Relaxed structures: ScGeSe

One point defect at a time was put into ScGeSe: Ge vacancy; Se vacancy; Se interstitial. The perfect cell has 24 atoms. Its lattice was held, and the atoms relaxed.

ScGeSe (P4/nmm), relaxed in PBEsol:
{"group": "P4/nmm", "origin": 2, "cell": {"a": 3.669, "c": 8.405}, "sites": [["Ge", "2a", 0.25, 0.75, 0], ["Sc", "2c", 0.25, 0.25, 0.2802], ["Se", "2c", 0.25, 0.25, 0.6232]]}

A neutral Ge vacancy in ScGeSe (P4/nmm), 24-atom cell, relaxed in r2SCAN:
{"group": "I-4m2", "cell": {"a": 7.388, "c": 17.252}, "sites": [["Ge", "2a", 0, 0, 0], ["Ge", "4f", 0, 0.5, 0.005], ["Ge", "8g", 0.2444, 0.2444, 0], ["Sc", "8i", 0, 0.2528, 0.8622], ["Sc", "8i", 0, 0.2608, 0.357], ["Se", "8i", 0, 0.2455, 0.1899], ["Se", "8i", 0, 0.2473, 0.6827]]}

A neutral Ge vacancy in ScGeSe (P4/nmm), 24-atom cell, relaxed in PBEsol:
{"group": "I-4m2", "cell": {"a": 7.338, "c": 16.81}, "sites": [["Ge", "2b", 0, 0, 0.5], ["Ge", "4f", 0, 0.5, 0.5018], ["Ge", "8g", 0.2491, 0.2491, 0.5], ["Sc", "8i", 0, 0.2513, 0.3611], ["Sc", "8i", 0, 0.2589, 0.8588], ["Se", "8i", 0, 0.2465, 0.1844], ["Se", "8i", 0, 0.2471, 0.6893]]}

A neutral Se vacancy in ScGeSe (P4/nmm), 24-atom cell, relaxed in r2SCAN:
{"group": "I4mm", "cell": {"a": 7.388, "c": 17.252}, "sites": [["Ge", "8d", 0, 0.2465, 0.4977], ["Ge", "8d", 0, 0.2521, 0.9987], ["Sc", "2a", 0, 0, 0.1299], ["Sc", "2a", 0, 0, 0.6405], ["Sc", "4b", 0, 0.5, 0.1396], ["Sc", "8c", 0.2362, 0.2362, 0.8635], ["Se", "2a", 0, 0, 0.8104], ["Se", "4b", 0, 0.5, 0.3123], ["Se", "8c", 0.2429, 0.2429, 0.191]]}

A neutral Se vacancy in ScGeSe (P4/nmm), 24-atom cell, relaxed in PBEsol:
{"group": "I4mm", "cell": {"a": 7.338, "c": 16.81}, "sites": [["Ge", "8d", 0, 0.2471, 0.4981], ["Ge", "8d", 0, 0.2514, 0.9989], ["Sc", "2a", 0, 0, 0.1325], ["Sc", "2a", 0, 0, 0.6414], ["Sc", "4b", 0, 0.5, 0.1393], ["Sc", "8c", 0.2379, 0.2379, 0.8622], ["Se", "2a", 0, 0, 0.8106], ["Se", "4b", 0, 0.5, 0.311], ["Se", "8c", 0.2432, 0.2432, 0.1917]]}

A neutral Se interstitial in ScGeSe (P4/nmm), 24-atom cell, relaxed in r2SCAN:
{"group": "I4mm", "cell": {"a": 7.388, "c": 17.252}, "sites": [["Ge", "8d", 0, 0.2534, 0.5184], ["Ge", "8d", 0, 0.2862, 0.9828], ["Sc", "2a", 0, 0, 0.207], ["Sc", "2a", 0, 0, 0.6491], ["Sc", "4b", 0, 0.5, 0.147], ["Sc", "8c", 0.2455, 0.2455, 0.863], ["Se", "2a", 0, 0, 0.0614], ["Se", "2a", 0, 0, 0.3516], ["Se", "2a", 0, 0, 0.8128], ["Se", "4b", 0, 0.5, 0.316], ["Se", "8c", 0.2495, 0.2495, 0.1964]]}

A neutral Se interstitial in ScGeSe (P4/nmm), 24-atom cell, relaxed in PBEsol:
{"group": "I4mm", "cell": {"a": 7.338, "c": 16.81}, "sites": [["Ge", "8d", 0, 0.2521, 0.5175], ["Ge", "8d", 0, 0.2837, 0.983], ["Sc", "2a", 0, 0, 0.2117], ["Sc", "2a", 0, 0, 0.648], ["Sc", "4b", 0, 0.5, 0.1458], ["Sc", "8c", 0.2468, 0.2468, 0.8625], ["Se", "2a", 0, 0, 0.0646], ["Se", "2a", 0, 0, 0.358], ["Se", "2a", 0, 0, 0.8122], ["Se", "4b", 0, 0.5, 0.3147], ["Se", "8c", 0.2497, 0.2497, 0.1956]]}
